KAlSe2 (C2)

KAlSe2 was built from KAlS2 (C2) by replacing S by Se.

Structure relaxed by r2SCAN in our DFT code. Also run on that structure: the hybrid HSE06 (our DFT code). Relaxed separately: PBEsol (our DFT code) and the machine-learned potential PET-MAD-S 1.6.

Computing times, on virtual CPUs of a shared AMD EPYC server
Method | k-points | One run
r2SCAN (our DFT code) | 5×5×5 | 90 s on 1 CPU
PBEsol (our DFT code) | 5×5×5 | 62 s on 1 CPU
r2SCAN (our DFT code, second run) | 5×5×5 | 59 s on 1 CPU
PBE0 (VASP) | 3×3×3 | not given
HSE06 (our DFT code) | 3×3×3 | 64 s on 1 CPU
HSE06+BSE (VASP) | 4×4×4 | not given
PET-MAD-S 1.6 | n/a | under 1 s on 1 CPU
One run is the wall time to compute the 8-atom cell from scratch, at fixed geometry with those k-points, plus any analysis of its bands, orbitals and charges, which differs between methods. The time of a method with +BSE in its name includes its semilocal bands and screening, but not the run whose gap it borrows.

Band gap (eV): r2SCAN gives 3.27, HSE06 gives 3.67, PBEsol gives 2.68
Formation energy (eV/atom): r2SCAN gives −1.303, PBEsol gives −1.082, PET-MAD-S 1.6 gives −1.316
Volume per atom (Å³): r2SCAN gives 34.33, PBEsol gives 33.51, PET-MAD-S 1.6 gives 34.38
Mean static permittivity: r2SCAN gives 7.5, PBEsol gives 8.3
Bulk modulus (GPa): PBEsol gives 15, PET-MAD-S 1.6 gives 15
Harmonic-mean electron mass (m_e): r2SCAN gives 0.324, PBEsol gives 0.303
Mean electronic permittivity: r2SCAN gives 3.29, PBEsol gives 3.64
Shear modulus (GPa): PBEsol gives 5, PET-MAD-S 1.6 gives 6
Debye temperature from elasticity (K): PBEsol gives 143, PET-MAD-S 1.6 gives 149

In r2SCAN the gap is indirect; the valence edge is mainly Se p. Excitons were added by the Bethe-Salpeter equation (HSE06+BSE, in VASP), on PBEsol bands moved rigidly to the gap of HSE06. The equation's k-mesh and limited bands can put its refractive index 5% off, or 10% near the absorption edge. HSE06's gap is often 1 to 3 eV too narrow in a wide-gap crystal, and about 1 eV in a thin film, which puts the excitons too low by as much, and an index up to 15% too high. In HSE06+BSE, the mean refractive index at 589 nm is 2.16.

At 0 K, r2SCAN finds no imaginary vibration at the zone centre, though PET-MAD-S 1.6 finds a vibration that is very soft or unstable.

The crystal is monoclinic, C2 (No. 5), with a = 12.614 Å, b = 7.315 Å, c = 6.111 Å, β = 103.1°. Its sites are Al 2a (0, 0.592, 0), 2b (0, 0.592, 1/2); Se 4c (0.3964, 0.276, 0.202), 4c (0.1107, 0.426, 0.303); K 4c (0.1639, 0.988, 0.298). K has 7 Se at 3.27 to 4.17 Å; Al has 4 Se at 2.38 to 2.40 Å.